Relaxed structures from a DFT study of Bi on Pb's site in Pb2ZrTiO6 (R3m)

They can include metastable forms and reference structures, such as a clean host or a free molecule. Learned potentials proposed many of the starting structures, and made any amorphous part.

A periodic cell (BiO78Pb25Ti13Zr13, charge -1), relaxed in r2SCAN:
130
Lattice="11.4679 -3.3105 4.7477 8.6009 1.6552 -9.4954 2.867 8.2762 9.4954" pbc="T T T"
O 9.921 2.205 -7.733
Ti 8.618 1.616 -6.173
O 8.695 3.385 -5.383
O 15.761 0.737 -5.318
O 12.938 0.816 -5.281
O 10.134 1.038 -5.173
O 7.163 1.019 -5.148
Pb 11.442 3.282 -4.779
Zr 17.236 0.013 -3.891
Zr 8.553 4.93 -3.892
Zr 11.471 0.019 -3.833
O 18.763 -1.01 -2.915
O 13.021 -0.883 -2.868
O 15.742 -0.911 -2.895
O 17.21 1.728 -2.857
O 7.08 4.014 -2.884
O 12.862 4.092 -2.851
O 10.159 4.173 -2.87
O 5.572 1.749 -2.835
O 11.508 1.777 -2.82
Pb 11.356 6.501 -2.48
Pb 8.629 1.587 -2.415
Pb 14.347 1.708 -2.419
Ti 14.304 -1.64 -1.479
Ti 5.719 3.311 -1.491
Ti 11.48 3.33 -1.477
Ti 17.189 3.324 -1.491
O 9.912 7.189 -0.652
O 2.957 0.017 -0.593
O 8.644 0.017 -0.557
O 14.374 0.018 -0.567
O 7.121 2.442 -0.566
O 10.03 2.522 -0.56
O 12.936 2.521 -0.556
O 15.782 2.496 -0.561
O 18.649 2.49 -0.589
O 11.548 4.973 -0.553
O 17.273 4.977 -0.562
O 4.265 2.537 -0.528
O 12.988 7.412 -0.53
Pb 14.176 5.037 -0.063
Pb 8.639 5.085 -0.067
Pb 17.136 -0.05 -0.034
Pb 5.704 -0.023 -0.031
Pb 11.402 -0.001 -0.019
Bi 11.309 9.778 0.016
Zr 2.81 1.609 0.867
Zr 8.573 1.717 0.878
Zr 14.307 1.681 0.893
Zr 17.195 6.622 0.894
Zr 11.426 6.838 0.886
O 10.08 0.778 1.84
O 20.002 3.397 1.825
O 9.97 5.724 1.842
O 12.976 5.754 1.831
O 11.434 -1.515 1.872
O 7.121 0.724 1.894
O 4.379 0.822 1.896
O 12.782 0.822 1.868
O 15.848 0.829 1.887
O 2.815 3.355 1.919
O 8.584 3.415 1.936
O 14.348 3.425 1.914
O 7.279 5.816 1.858
O 15.68 5.781 1.915
O 18.736 5.773 1.912
Pb 14.431 -1.715 2.298
Pb 8.667 -1.478 2.268
Pb 5.661 3.287 2.319
Pb 17.107 3.309 2.308
Pb 11.424 3.484 2.264
Pb 8.441 8.334 2.283
Pb 14.298 8.265 2.331
O 11.569 8.096 2.494
Ti 8.585 4.998 3.229
Ti 14.319 4.991 3.225
Ti 20.022 4.957 3.204
Ti 5.737 -0.02 3.255
Ti 11.507 0.054 3.25
O 11.437 1.726 4.147
O 12.934 -0.671 4.215
O 9.954 -0.648 4.168
O 5.771 1.65 4.176
O 17.191 1.677 4.16
O 4.29 4.131 4.192
O 7.141 4.217 4.172
O 10.027 4.206 4.2
O 12.848 4.232 4.167
O 15.74 4.187 4.201
O 18.597 4.166 4.178
O 20.278 6.534 4.24
O 8.637 6.684 4.157
O 14.242 6.676 4.18
Pb 11.511 6.604 4.585
Pb 8.707 1.644 4.686
Pb 14.316 1.556 4.7
Pb 5.75 6.612 4.716
Pb 17.201 6.657 4.727
Zr 5.763 3.301 5.621
Zr 11.483 3.346 5.618
Zr 17.17 3.312 5.621
Zr 8.638 8.265 5.629
O 7.282 2.445 6.642
O 9.982 2.408 6.604
O 12.998 2.435 6.605
O 15.702 2.371 6.632
O 5.788 5.064 6.623
O 17.244 5.055 6.647
O 4.409 7.398 6.646
O 7.081 7.405 6.59
O 11.514 5.042 6.713
O 10.113 7.423 6.696
O 12.828 7.435 6.66
Pb 11.483 0.079 7.063
Pb 8.594 4.967 7.079
Pb 14.271 4.978 7.103
Ti 14.338 1.673 8.006
Ti 5.736 6.601 7.978
Ti 11.46 6.614 8.006
O 12.88 0.913 8.939
O 14.353 3.339 8.915
O 7.224 5.806 8.906
O 18.646 5.823 8.924
O 10.054 5.824 8.973
O 12.937 5.819 8.96
O 15.786 5.809 8.959
Pb 11.461 3.278 9.447
Zr 14.34 4.969 10.433
O 12.864 4.004 11.392
O 8.556 6.736 11.366

A periodic cell (BiO78Pb25Ti13Zr13, charge +3), relaxed in r2SCAN:
130
Lattice="11.4679 -3.3105 4.7477 8.6009 1.6552 -9.4954 2.867 8.2762 9.4954" pbc="T T T"
O 9.943 2.433 -7.729
Ti 8.594 1.66 -6.2
O 8.623 3.333 -5.355
O 13.002 0.79 -5.283
O 7.162 0.879 -5.298
O 10.065 0.869 -5.329
Pb 11.47 3.355 -4.756
Zr 11.478 0.023 -3.881
Zr 8.59 4.987 -3.869
Zr 17.151 -0.017 -3.825
O 18.774 -0.923 -2.982
O 5.578 1.783 -2.892
O 10.125 4.079 -2.899
O 12.98 -0.859 -2.831
O 15.685 -0.884 -2.832
O 11.484 1.755 -2.844
O 17.181 1.764 -2.821
O 7.136 3.994 -2.848
O 12.826 4.083 -2.832
Pb 8.612 1.767 -2.481
Pb 14.266 1.687 -2.415
Pb 11.418 6.745 -2.443
Ti 14.298 -1.639 -1.479
Ti 5.706 3.33 -1.516
Ti 11.452 3.34 -1.481
Ti 17.195 3.278 -1.483
O 2.578 0.155 -0.598
O 7.085 2.442 -0.575
O 9.961 2.542 -0.618
O 4.138 2.562 -0.617
O 15.688 2.565 -0.562
O 11.46 4.991 -0.555
O 17.137 5.017 -0.573
O 8.649 0.003 -0.544
O 14.346 0.006 -0.521
O 12.843 2.475 -0.502
O 18.552 2.515 -0.46
O 10.009 7.479 -0.528
O 12.833 7.565 -0.547
Pb 11.242 -0.114 -0.308
Pb 5.902 -0.126 -0.062
Pb 17.179 0.028 -0.044
Pb 14.345 4.888 -0.043
Pb 8.58 5.042 -0.041
Bi 11.602 9.848 0.134
Zr 8.538 1.729 0.842
Zr 3.053 1.593 0.921
Zr 14.305 1.649 0.886
Zr 11.464 6.598 0.876
Zr 17.159 6.594 0.869
O 11.429 -1.459 1.817
O 10.189 0.936 1.782
O 15.945 0.925 1.836
O 2.662 3.375 1.8
O 4.432 0.742 1.943
O 7.104 0.797 1.882
O 8.558 3.448 1.884
O 14.308 3.428 1.886
O 20.063 3.409 1.913
O 7.251 5.784 1.891
O 9.953 5.753 1.909
O 12.982 5.78 1.904
O 15.672 5.763 1.912
O 18.741 5.797 1.866
O 11.534 8.4 1.86
Pb 8.425 -1.825 2.228
Pb 14.499 -1.775 2.15
O 13.046 0.677 2.165
Pb 17.145 3.275 2.292
Pb 11.39 3.487 2.315
Pb 14.355 8.189 2.325
Pb 8.497 8.287 2.309
Pb 5.806 3.381 2.352
Ti 11.435 0.224 2.949
Ti 5.796 0.017 3.297
Ti 8.574 5.009 3.274
Ti 14.312 4.957 3.259
Ti 20.042 4.974 3.284
O 11.468 1.726 4.148
O 7.321 -0.751 4.18
O 10.142 -0.767 4.242
O 5.799 1.66 4.221
O 17.213 1.653 4.181
O 4.264 4.105 4.182
O 15.734 4.114 4.2
O 7.133 4.175 4.189
O 10.01 4.195 4.205
O 12.857 4.225 4.203
O 18.615 4.153 4.197
O 14.355 6.638 4.186
O 8.572 6.652 4.21
O 20.03 6.653 4.176
O 11.587 -1.004 4.525
Pb 8.509 1.673 4.741
Pb 14.356 1.692 4.709
Pb 11.494 6.586 4.717
Pb 17.14 6.591 4.715
Pb 5.669 6.694 4.706
Zr 11.446 3.282 5.625
Zr 17.178 3.32 5.633
Zr 8.61 8.272 5.625
Zr 5.699 3.358 5.659
O 15.697 2.355 6.63
O 7.25 2.495 6.616
O 12.997 2.5 6.641
O 11.429 5.09 6.624
O 17.2 5.066 6.635
O 4.339 7.394 6.601
O 12.842 7.41 6.636
O 9.919 2.499 6.683
O 5.737 5.112 6.694
O 7.011 7.54 6.675
O 10.118 7.458 6.663
Pb 11.584 -0.02 7.009
Pb 8.623 4.831 7.029
Pb 14.267 4.952 7.049
Ti 14.319 1.687 8.01
Ti 5.718 6.635 7.996
Ti 11.424 6.626 7.956
O 14.341 3.317 8.93
O 12.921 5.837 8.901
O 15.761 5.785 8.939
O 18.607 5.781 8.934
O 10.012 5.852 8.945
O 12.882 0.869 8.953
O 7.12 5.952 9.021
Pb 11.47 3.274 9.48
Zr 14.308 5.027 10.4
O 12.819 4.081 11.383
O 8.736 6.706 11.398

A periodic cell (BiO36Pb11Ti6Zr6, charge +1), relaxed in r2SCAN:
60
Lattice="5.7339 -6.621 -4.7477 -2.867 8.2762 -4.7477 5.7339 6.621 4.7477" pbc="T T T"
Bi 2.88 1.705 -9.325
O 4.171 2.434 -7.699
Ti 2.866 1.646 -6.19
O 5.732 -1.672 -5.294
O 4.297 0.817 -5.332
O 2.864 3.307 -5.33
O 1.431 5.812 -5.296
O 4.306 5.803 -5.294
O 7.184 5.815 -5.307
Pb 2.872 -1.649 -4.769
Pb 5.747 3.32 -4.774
Zr 5.74 0.005 -3.865
Zr 2.864 4.946 -3.874
Zr 8.601 4.933 -3.885
O 8.623 6.783 -2.972
O 7.288 9.026 -2.956
O 4.206 -0.861 -2.854
O 5.732 1.767 -2.88
O 4.386 4.091 -2.863
O 7.079 4.108 -2.854
O 2.872 6.7 -2.859
O 1.507 9.02 -2.853
O 4.227 9.028 -2.853
O 7.236 -0.883 -2.845
O 1.344 4.086 -2.849
Pb 5.655 6.595 -2.458
Pb 5.772 -3.236 -2.449
Pb 2.853 1.634 -2.427
Pb 8.636 1.641 -2.437
Pb 0.062 6.578 -2.442
Ti 2.867 -1.651 -1.491
Ti 8.617 -1.649 -1.491
Ti 0.003 3.29 -1.486
Ti 5.736 3.311 -1.508
Ti 2.864 8.28 -1.499
O 2.81 -0.001 -0.555
O 8.627 0.002 -0.561
O 4.296 2.464 -0.571
O 7.171 2.482 -0.565
O 5.711 4.959 -0.565
O 1.442 7.428 -0.556
O 4.291 7.435 -0.562
O 7.174 7.433 -0.581
O 2.862 9.931 -0.555
O 4.296 12.415 -0.561
O 1.403 2.426 -0.55
O 10.061 2.425 -0.549
Pb 5.745 -0.042 -0.037
Pb 2.864 4.998 -0.038
Pb 5.715 9.937 -0.018
Zr 2.928 1.68 0.867
Zr 8.554 1.676 0.863
Zr 5.728 6.617 0.874
O 2.846 3.402 1.897
O 8.602 3.407 1.886
O 4.211 5.736 1.88
O 7.234 5.722 1.878
O 5.722 8.377 1.864
O 4.371 10.712 1.906
Pb 5.755 3.393 2.315

A periodic cell (BiO78Pb25Ti13Zr13, charge +1), relaxed in r2SCAN:
130
Lattice="11.4679 -3.3105 4.7477 8.6009 1.6552 -9.4954 2.867 8.2762 9.4954" pbc="T T T"
Bi 8.615 1.688 -9.323
O 9.915 2.431 -7.713
Ti 8.605 1.659 -6.194
O 7.17 0.824 -5.351
O 10.041 0.831 -5.346
O 12.911 0.82 -5.323
O 15.786 0.829 -5.327
O 8.6 3.309 -5.34
Pb 11.497 3.329 -4.771
Zr 11.479 0 -3.871
Zr 17.16 0.032 -3.893
Zr 8.609 4.975 -3.867
O 18.758 -0.899 -2.969
O 12.994 -0.881 -2.876
O 15.696 -0.884 -2.867
O 5.746 1.763 -2.884
O 11.475 1.754 -2.875
O 17.213 1.753 -2.864
O 7.084 4.095 -2.875
O 10.123 4.08 -2.88
O 12.82 4.086 -2.875
Pb 8.605 1.659 -2.431
Pb 14.324 1.672 -2.426
Pb 11.478 6.654 -2.449
Ti 14.335 -1.65 -1.495
Ti 5.745 3.315 -1.513
Ti 11.466 3.306 -1.505
Ti 17.203 3.316 -1.494
O 2.814 0.001 -0.566
O 8.595 0.008 -0.575
O 14.338 0.005 -0.569
O 4.289 2.479 -0.588
O 7.17 2.489 -0.575
O 10.031 2.484 -0.574
O 12.9 2.485 -0.571
O 15.765 2.489 -0.57
O 18.642 2.494 -0.568
O 11.464 4.973 -0.577
O 17.196 4.973 -0.571
O 10.059 7.477 -0.576
O 12.884 7.464 -0.579
Pb 5.771 -0.021 -0.039
Pb 11.472 0.001 -0.033
Pb 17.183 0.021 -0.024
Pb 8.587 4.959 -0.036
Pb 14.36 4.964 -0.035
Zr 2.923 1.687 0.852
Zr 8.605 1.656 0.883
Zr 14.333 1.66 0.884
Zr 11.471 6.578 0.852
Zr 17.213 6.62 0.877
O 11.485 8.427 1.769
O 11.47 -1.556 1.864
O 4.377 0.768 1.884
O 7.072 0.783 1.867
O 10.116 0.771 1.882
O 12.822 0.773 1.886
O 15.862 0.784 1.867
O 2.859 3.408 1.88
O 8.607 3.417 1.872
O 14.332 3.419 1.875
O 20.08 3.409 1.883
O 7.251 5.746 1.879
O 18.727 5.744 1.878
O 9.947 5.765 1.881
O 12.988 5.759 1.883
O 15.682 5.755 1.877
Pb 8.633 -1.671 2.299
Pb 14.315 -1.664 2.296
Pb 5.759 3.324 2.323
Pb 11.472 3.291 2.32
Pb 17.223 3.318 2.314
Pb 8.541 8.249 2.298
Pb 14.401 8.241 2.298
Ti 5.738 0.006 3.241
Ti 11.47 -0.009 3.246
Ti 8.606 4.971 3.248
Ti 14.337 4.964 3.246
Ti 20.083 4.974 3.251
O 10.059 -0.877 4.174
O 12.881 -0.873 4.176
O 11.467 1.646 4.184
O 5.737 1.656 4.176
O 17.206 1.654 4.174
O 4.306 4.139 4.176
O 7.173 4.13 4.174
O 10.039 4.137 4.175
O 12.903 4.132 4.177
O 15.772 4.137 4.176
O 18.642 4.14 4.181
O 8.594 6.624 4.179
O 14.347 6.622 4.177
O 20.1 6.624 4.176
Pb 8.603 1.688 4.717
Pb 14.335 1.687 4.712
Pb 5.731 6.624 4.718
Pb 11.469 6.606 4.727
Pb 17.195 6.603 4.711
Zr 5.74 3.318 5.631
Zr 11.468 3.317 5.626
Zr 17.201 3.308 5.621
Zr 8.595 8.28 5.629
O 7.261 2.432 6.621
O 9.954 2.432 6.627
O 12.978 2.424 6.624
O 15.674 2.431 6.615
O 5.74 5.069 6.626
O 11.468 5.074 6.617
O 17.212 5.063 6.624
O 4.383 7.397 6.616
O 7.077 7.418 6.634
O 10.121 7.404 6.615
O 12.816 7.407 6.614
Pb 11.479 0.077 7.051
Pb 8.595 4.979 7.068
Pb 14.34 4.975 7.061
Ti 14.343 1.663 7.997
Ti 5.725 6.628 7.999
Ti 11.472 6.627 7.991
O 12.899 0.832 8.921
O 14.339 3.316 8.918
O 7.163 5.805 8.931
O 10.029 5.805 8.921
O 12.904 5.8 8.916
O 15.767 5.797 8.919
O 18.637 5.79 8.921
Pb 11.475 3.315 9.465
Zr 14.337 4.968 10.365
O 12.816 4.095 11.364
O 8.598 6.721 11.37

A periodic cell (BiO36Pb11Ti6Zr6, charge +1), relaxed in r2SCAN:
60
Lattice="5.7339 -6.621 -4.7477 -2.867 8.2762 -4.7477 5.7339 6.621 4.7477" pbc="T T T"
O 4.162 2.483 -7.654
Ti 2.825 1.668 -6.181
O 5.726 -1.641 -5.281
O 4.264 0.85 -5.3
O 2.83 3.326 -5.312
O 4.228 5.843 -5.29
O 1.318 5.823 -5.212
O 7.097 5.831 -5.241
Pb 5.726 3.329 -4.754
Pb -0.021 3.348 -4.75
Bi -2.697 8.285 -4.586
Zr 8.57 4.945 -3.874
Zr 2.843 4.972 -3.862
Zr 5.639 0.017 -3.848
O 7.277 8.998 -2.953
O 7.173 -0.863 -2.858
O 5.768 1.772 -2.857
O 4.382 4.1 -2.861
O 8.684 6.788 -2.941
O 4.131 -0.839 -2.789
O 1.358 4.074 -2.816
O 7.091 4.095 -2.811
O 2.852 6.708 -2.83
O 1.498 9.046 -2.825
O 4.24 9.002 -2.845
Pb 5.899 -3.261 -2.474
Pb 5.621 6.684 -2.451
Pb 2.684 1.684 -2.419
Pb 8.429 1.671 -2.433
Pb 0.025 6.577 -2.431
Ti 2.866 -1.643 -1.479
Ti 8.608 -1.622 -1.472
Ti -0.075 3.309 -1.467
Ti 5.674 3.343 -1.484
Ti 2.817 8.304 -1.482
O 8.486 0.029 -0.558
O 4.239 2.484 -0.566
O 7.139 7.449 -0.563
O 4.192 12.485 -0.56
O 2.624 0.01 -0.496
O 1.329 2.442 -0.502
O 7.109 2.493 -0.519
O 9.975 2.508 -0.538
O 5.716 4.966 -0.534
O 1.423 7.445 -0.52
O 4.258 7.437 -0.548
O 2.857 9.947 -0.537
Pb 5.822 -0.018 -0.029
Pb 8.461 4.978 -0.018
Pb 2.736 5.052 -0.046
Zr 2.946 1.706 0.882
Zr 8.594 1.681 0.882
Zr 5.638 6.642 0.892
O 2.713 3.406 1.935
O 8.473 3.411 1.935
O 4.155 5.722 1.913
O 7.159 5.738 1.875
O 5.737 8.391 1.897
O 4.39 10.761 1.895
Pb 5.824 3.437 2.302

A periodic cell (BiO78Pb25Ti13Zr13, charge +1), relaxed in r2SCAN:
130
Lattice="11.4679 -3.3105 4.7477 8.6009 1.6552 -9.4954 2.867 8.2762 9.4954" pbc="T T T"
Bi 8.759 1.643 -9.345
O 9.939 2.459 -7.692
Ti 8.61 1.657 -6.202
O 7.179 0.814 -5.359
O 10.046 0.84 -5.333
O 12.916 0.823 -5.321
O 15.784 0.841 -5.313
O 8.591 3.309 -5.343
Pb 11.502 3.32 -4.777
Zr 11.485 0.001 -3.87
Zr 17.21 0.009 -3.888
Zr 8.619 4.971 -3.868
O 18.791 -0.931 -2.99
O 13.001 -0.88 -2.874
O 15.714 -0.883 -2.866
O 17.226 1.747 -2.864
O 5.784 1.77 -2.892
O 11.491 1.754 -2.873
O 7.089 4.106 -2.869
O 10.122 4.059 -2.882
O 12.819 4.091 -2.878
Pb 11.502 6.678 -2.453
Pb 8.607 1.667 -2.439
Pb 14.346 1.665 -2.434
Ti 14.34 -1.647 -1.5
Ti 5.749 3.31 -1.514
Ti 11.475 3.311 -1.505
Ti 17.215 3.307 -1.501
O 8.585 0.01 -0.574
O 14.346 0.005 -0.569
O 4.295 2.459 -0.599
O 7.176 2.487 -0.57
O 10.04 2.479 -0.576
O 12.91 2.486 -0.568
O 15.773 2.489 -0.57
O 18.648 2.509 -0.56
O 11.47 4.973 -0.575
O 17.193 4.982 -0.581
O 10.038 7.477 -0.554
O 12.853 7.492 -0.596
O 2.708 -0.001 -0.546
Pb 5.816 -0.018 -0.034
Pb 11.479 0.016 -0.036
Pb 17.195 0.023 -0.027
Pb 14.367 4.943 -0.033
Pb 8.585 4.971 -0.038
Zr 2.954 1.698 0.854
Zr 8.62 1.669 0.881
Zr 14.344 1.659 0.883
Zr 11.478 6.571 0.85
Zr 17.209 6.621 0.874
O 11.566 8.421 1.771
O 11.504 -1.552 1.871
O 4.398 0.766 1.871
O 7.097 0.779 1.872
O 10.141 0.782 1.867
O 12.842 0.768 1.89
O 15.87 0.777 1.866
O 2.863 3.409 1.883
O 8.614 3.423 1.877
O 14.341 3.418 1.873
O 20.076 3.407 1.88
O 7.254 5.745 1.879
O 12.994 5.749 1.876
O 18.721 5.732 1.858
O 9.95 5.778 1.887
O 15.686 5.757 1.881
Pb 8.596 -1.664 2.308
Pb 14.26 -1.638 2.296
Pb 5.779 3.337 2.325
Pb 11.474 3.3 2.322
Pb 17.24 3.313 2.31
Pb 14.399 8.231 2.303
Pb 8.55 8.26 2.302
Ti 14.342 4.966 3.247
Ti 5.743 0.01 3.251
Ti 11.464 -0.003 3.251
Ti 8.613 4.981 3.256
Ti 20.091 4.975 3.252
O 12.876 -0.854 4.192
O 10.035 -0.843 4.158
O 17.203 1.648 4.176
O 5.739 1.667 4.174
O 11.463 1.657 4.178
O 7.176 4.136 4.176
O 10.046 4.149 4.177
O 12.911 4.126 4.178
O 15.766 4.127 4.178
O 18.634 4.131 4.172
O 4.316 4.159 4.179
O 8.586 6.627 4.189
O 14.341 6.625 4.175
O 20.038 6.633 4.159
Pb 8.605 1.661 4.717
Pb 14.334 1.702 4.712
Pb 5.72 6.641 4.713
Pb 11.466 6.616 4.72
Pb 17.233 6.619 4.711
Zr 5.745 3.32 5.632
Zr 11.47 3.316 5.625
Zr 17.203 3.311 5.618
Zr 8.591 8.284 5.633
O 7.257 2.425 6.619
O 9.945 2.45 6.626
O 12.978 2.423 6.623
O 15.675 2.44 6.618
O 5.727 5.073 6.64
O 11.463 5.073 6.62
O 17.227 5.063 6.625
O 4.372 7.389 6.594
O 10.125 7.403 6.611
O 12.821 7.403 6.616
O 7.065 7.443 6.662
Pb 11.523 0.054 7.048
Pb 8.622 4.961 7.062
Pb 14.346 4.987 7.056
Ti 14.351 1.666 7.996
Ti 5.742 6.628 7.988
Ti 11.475 6.631 7.989
O 12.906 0.827 8.921
O 14.338 3.319 8.916
O 7.144 5.823 8.945
O 10.023 5.811 8.914
O 12.906 5.806 8.919
O 15.776 5.79 8.917
O 18.641 5.792 8.924
Pb 11.463 3.3 9.463
Zr 14.322 4.977 10.364
O 12.818 4.09 11.375
O 8.631 6.719 11.377

A periodic cell (BiO36Pb11Ti6Zr6, charge +1), relaxed in r2SCAN:
60
Lattice="5.7339 -6.621 -4.7477 -2.867 8.2762 -4.7477 5.7339 6.621 4.7477" pbc="T T T"
O 4.029 2.457 -7.747
Ti 2.867 1.609 -6.224
O 5.716 -1.743 -5.257
O 4.281 0.829 -5.333
O 2.712 3.261 -5.335
O 1.394 5.796 -5.308
O 4.285 5.756 -5.296
O 7.135 5.754 -5.329
Pb 0.05 3.3 -4.792
Pb 5.85 3.32 -4.84
Bi 8.385 8.372 -4.635
Zr 5.69 -0.022 -3.9
Zr 2.887 4.906 -3.899
Zr 8.634 4.914 -3.905
O 8.497 6.756 -2.996
O 7.261 -0.863 -2.861
O 5.883 1.743 -2.906
O 1.289 4.126 -2.888
O 7.016 4.193 -2.891
O 2.772 6.663 -2.887
O 1.362 8.923 -2.855
O 7.155 8.973 -2.933
O 4.092 9.057 -2.855
O 4.206 -0.877 -2.846
O 4.324 3.987 -2.835
Pb 5.547 -3.288 -2.506
Pb 2.724 1.598 -2.477
Pb 8.475 1.581 -2.5
Pb 5.833 6.494 -2.512
Pb 0.189 6.592 -2.517
Ti 2.801 -1.675 -1.514
Ti 8.54 -1.692 -1.512
Ti -0.039 3.274 -1.503
Ti 5.666 3.267 -1.531
Ti 2.871 8.249 -1.508
O 2.792 -0.043 -0.578
O 1.475 2.46 -0.624
O 7.23 2.502 -0.625
O 5.708 4.904 -0.566
O 1.428 7.316 -0.589
O 7.175 7.333 -0.614
O 4.278 12.321 -0.59
O 8.656 -0.045 -0.541
O 10.183 2.273 -0.475
O 4.358 2.362 -0.536
O 4.254 7.423 -0.543
O 2.698 9.847 -0.507
Pb 5.565 -0.081 -0.067
Pb 8.533 4.939 -0.064
Pb 2.79 4.984 -0.077
Zr 2.821 1.651 0.842
Zr 5.682 6.593 0.836
Zr 8.434 1.637 0.85
O 7.22 5.656 1.843
O 5.855 8.334 1.843
O 2.869 3.372 1.879
O 8.683 3.368 1.854
O 4.247 5.675 1.895
O 4.306 10.6 1.947
Pb 5.592 3.445 2.257

A periodic cell (BiO78Pb25Ti13Zr13, charge -1), relaxed in r2SCAN:
130
Lattice="11.4679 -3.3105 4.7477 8.6009 1.6552 -9.4954 2.867 8.2762 9.4954" pbc="T T T"
O 9.917 2.326 -7.703
Ti 8.586 1.615 -6.177
O 8.563 3.392 -5.388
O 12.972 0.778 -5.302
O 10.166 1.104 -5.18
O 7.203 0.926 -5.14
Pb 11.432 3.277 -4.785
Zr 17.296 -0.044 -3.885
Zr 8.577 4.954 -3.887
Zr 11.464 0.019 -3.838
O 18.76 -1.122 -2.945
O 12.982 -0.942 -2.875
O 15.699 -0.771 -2.88
O 17.351 1.716 -2.861
O 10.084 4.018 -2.899
O 7.031 4.136 -2.879
O 5.788 1.748 -2.828
O 11.669 1.785 -2.847
O 12.791 4.261 -2.831
Pb 11.506 6.493 -2.477
Pb 14.372 1.598 -2.448
Pb 8.529 1.666 -2.442
Ti 14.304 -1.652 -1.486
Ti 5.708 3.326 -1.496
Ti 11.483 3.317 -1.487
Ti 17.189 3.32 -1.507
O 13.035 7.183 -0.651
O 2.633 -0.037 -0.566
O 8.494 0.019 -0.551
O 14.274 0.021 -0.577
O 10.066 2.428 -0.584
O 15.84 2.41 -0.558
O 7.167 2.529 -0.564
O 18.704 2.594 -0.591
O 11.354 4.964 -0.562
O 17.172 4.98 -0.585
O 9.964 7.413 -0.57
O 4.326 2.395 -0.545
O 12.957 2.6 -0.538
Pb 14.258 5.027 -0.077
Pb 8.729 5.119 -0.076
Pb 17.152 -0.054 -0.029
Pb 11.455 0.019 -0.033
Pb 5.811 0.057 -0.036
Bi 11.615 9.809 0.003
Zr 2.871 1.671 0.864
Zr 8.617 1.733 0.871
Zr 14.339 1.703 0.89
Zr 11.498 6.864 0.87
O 10.073 0.726 1.836
O 12.769 0.884 1.848
O 12.936 5.655 1.804
O 9.953 5.833 1.838
O 11.573 -1.516 1.856
O 4.332 0.723 1.879
O 15.783 0.678 1.886
O 7.059 0.878 1.877
O 2.91 3.388 1.908
O 14.434 3.413 1.938
O 20.086 3.404 1.862
O 8.674 3.458 1.893
O 18.647 5.664 1.861
O 7.244 5.779 1.87
O 15.634 5.858 1.886
Pb 11.513 3.557 2.222
Pb 8.61 -1.566 2.299
Pb 14.257 -1.634 2.3
Pb 5.731 3.34 2.311
Pb 17.222 3.366 2.297
Pb 8.439 8.243 2.288
Pb 14.323 8.362 2.341
O 11.645 8.11 2.479
Ti 11.477 0.084 3.235
Ti 8.603 4.99 3.22
Ti 14.352 5.026 3.229
Ti 20.063 4.981 3.21
Ti 5.752 0.009 3.256
O 7.195 4.139 4.15
O 7.214 -0.748 4.198
O 9.998 -0.696 4.157
O 12.986 -0.616 4.175
O 5.671 1.685 4.165
O 11.407 1.719 4.158
O 17.088 1.672 4.17
O 18.621 4.107 4.157
O 12.913 4.171 4.165
O 4.347 4.252 4.192
O 10.08 4.286 4.181
O 15.787 4.286 4.208
O 19.99 6.633 4.165
O 8.566 6.68 4.164
O 14.185 6.701 4.16
Pb 11.456 6.649 4.583
Pb 8.688 1.57 4.682
Pb 14.287 1.652 4.683
Pb 5.681 6.592 4.692
Pb 17.259 6.657 4.711
Zr 5.775 3.29 5.613
Zr 17.178 3.318 5.601
Zr 11.469 3.356 5.595
Zr 8.585 8.276 5.646
O 7.23 2.337 6.625
O 12.962 2.397 6.595
O 9.927 2.51 6.595
O 15.662 2.487 6.63
O 5.886 5.074 6.574
O 17.356 5.079 6.634
O 4.302 7.283 6.623
O 7 7.506 6.638
O 11.578 5.048 6.694
O 10.05 7.331 6.669
O 12.783 7.51 6.661
Pb 8.665 4.966 7.049
Pb 11.465 0.072 7.061
Pb 14.233 4.981 7.07
Ti 5.766 6.595 7.948
Ti 14.338 1.68 8
Ti 11.461 6.648 7.992
O 12.933 0.844 8.939
O 14.271 3.356 8.902
O 10.077 5.746 8.943
O 7.228 5.88 8.911
O 12.952 5.896 8.946
O 18.68 5.893 8.936
O 15.82 5.748 8.951
Pb 11.415 3.285 9.436
Zr 8.589 5.001 10.368
Zr 14.305 4.973 10.405
O 12.753 4.151 11.379
O 8.722 6.744 11.377

A periodic cell (BiO36Pb11Ti6Zr6, charge -1), relaxed in r2SCAN:
60
Lattice="5.7339 -6.621 -4.7477 -2.867 8.2762 -4.7477 5.7339 6.621 4.7477" pbc="T T T"
O 1.772 2.529 -7.731
O 4.472 2.604 -7.02
Ti 2.943 1.687 -6.212
O 5.766 -1.651 -5.357
O 4.297 5.709 -5.364
O 7.074 5.597 -5.34
O 1.363 5.696 -5.252
O 4.14 0.661 -5.172
O 2.733 3.228 -5.134
Pb 5.767 3.369 -4.97
Pb 2.966 -1.65 -4.867
Pb 0.118 3.295 -4.876
Bi -2.514 8.17 -4.785
Zr 5.814 -0.017 -3.936
Zr 2.909 4.973 -3.899
Zr 8.597 4.96 -3.927
O 4.341 -1.094 -2.94
O 7.281 -0.884 -2.88
O 4.437 4.117 -2.861
O -1.275 4.257 -2.921
O 2.829 6.715 -2.864
O 8.685 6.794 -2.938
O 1.655 9.147 -2.911
O 5.609 1.662 -2.801
O 7.229 3.983 -2.787
O 1.389 4.095 -2.82
O 4.419 8.912 -2.843
Pb 5.97 -3.302 -2.551
Pb 0.013 6.416 -2.553
Pb 3.116 1.705 -2.545
Pb 8.633 1.682 -2.467
Pb 5.695 6.689 -2.44
Ti 3.015 -1.665 -1.594
Ti 8.662 -1.656 -1.564
Ti 0.052 3.275 -1.556
Ti 5.779 3.314 -1.506
Ti 2.879 8.264 -1.53
O 3.211 0.009 -0.727
O 8.566 -0.053 -0.605
O 4.247 2.577 -0.564
O 9.929 2.603 -0.643
O 4.245 7.342 -0.571
O 7.05 7.499 -0.646
O 1.397 7.585 -0.554
O 3.03 9.956 -0.595
O 4.251 12.67 -0.559
O 1.343 2.422 -0.527
O 7.094 2.358 -0.516
O 5.783 4.938 -0.545
Pb 5.827 0.079 -0.096
Pb 2.995 4.819 -0.103
Zr 2.821 1.493 0.848
Zr 8.737 1.616 0.834
Zr 5.781 6.619 0.871
O 2.745 3.366 1.781
O 4.267 5.605 1.838
O 7.346 5.841 1.844
O 5.62 8.419 1.822
O 8.478 3.331 1.9
Pb 5.851 3.306 2.233
